Relaxed structures: AlAs

The crystal structure of AlAs was changed from zinc blende to P42/mnm, wurtzite or NiAs type. The composition was held, and the atoms and the lattice relaxed within each structure's symmetry.

AlAs (P63/mmc), relaxed in LDA (GPAW):
{"group": "P6_3/mmc", "cell": {"a": 3.715, "c": 5.912}, "sites": [["Al", "2a", 0, 0, 0], ["As", "2c", "1/3", "2/3", 0.25]]}
